Computed properties of C5H7Br2N5 (Pnma)

This crystal was modelled from C5H7Cl2N5 (Pnma) by replacing Cl by Br.

How was it computed?
HSE06+D3: hybrid DFT (VASP), gave the structure
r2SCAN+D3(BJ): meta-GGA DFT (our DFT code), relaxed for itself

Computing times, on virtual CPUs of a shared AMD EPYC server
Method | k-points | One run
HSE06+D3 (VASP) | 2×3×2 | not given
r2SCAN+D3(BJ) (our DFT code) | 2×3×2 | 1.8 min on 2 CPUs
TASK (VASP) | 2×3×2 | not given
r2SCAN+D3(BJ)+SOC (our DFT code) | 2×3×2 | 61 s on 8 CPUs
sX-LDA (VASP) | 2×3×2 | not given
One run is the wall time to compute the 76-atom cell from scratch, at fixed geometry with those k-points, plus any analysis of its bands, orbitals and charges, which differs between methods. Semilocal runs correct the energies, forces and stresses of HSE06+D3 (VASP) and sX-LDA (VASP) for a coarse k-mesh, and a single run's time leaves them out.

The formation energy's elemental references include the Br2 molecule and diamond-cubic C. HSE06+D3 (VASP): In tests on layered crystals, this functional mostly had a layer's own lattice within 1%, but put the layers 2 to 3% too far apart. The HSE06+D3 k-mesh is coarse, which can put its gap about 0.05 eV off.

Where are the atoms?
data_C5H7Br2N5
_symmetry_space_group_name_H-M 'Pnma'
_symmetry_Int_Tables_number 62
_cell_length_a 13.501
_cell_length_b 6.739
_cell_length_c 9.895
_cell_angle_alpha 90
_cell_angle_beta 90
_cell_angle_gamma 90
loop_
_atom_site_label
_atom_site_fract_x
_atom_site_fract_y
_atom_site_fract_z
H1 0.0434 0.75 0.1209
H2 0.213 0.75 0.1215
H3 0.2184 0.25 0.1185
H4 0.0245 0.25 0.3968
H5 0.3761 0.25 0.2645
H6 0.1303 0.25 0.7255
H7 0.124 0.25 0.9027
C1 0.0787 0.75 0.2195
C2 0.0811 0.75 0.4424
C3 0.1832 0.75 0.4484
C4 0.2375 0.75 0.327
C5 0.3728 0.25 0.1554
N1 0.1786 0.75 0.2161
N2 0.0258 0.75 0.3297
N3 0.2908 0.25 0.0823
N4 0.4515 0.25 0.0734
N5 0.166 0.25 0.816
Br1 0.2006 0.25 0.4408
Br2 0.0546 0.25 0.1085

What does the calculation predict?
Property | HSE06+D3 | r2SCAN+D3(BJ)
Band gap (eV) | 3.56 | 2.70
Formation energy (eV/atom) | n/a | −0.262
Volume per atom (Å³) | 11.84 | 11.60
Harmonic-mean electron mass (m_e) | n/a | 2.442

In HSE06+D3 the gap is nearly direct; the valence edge is mainly Br p; the conduction edge is mainly C p and N p.

What is known of its stability?
At 0 K, rVV10 in our DFT code finds no imaginary vibration at the zone centre, though the machine-learned potential SevenNet-0+D3(BJ) finds a vibration that is very soft or unstable.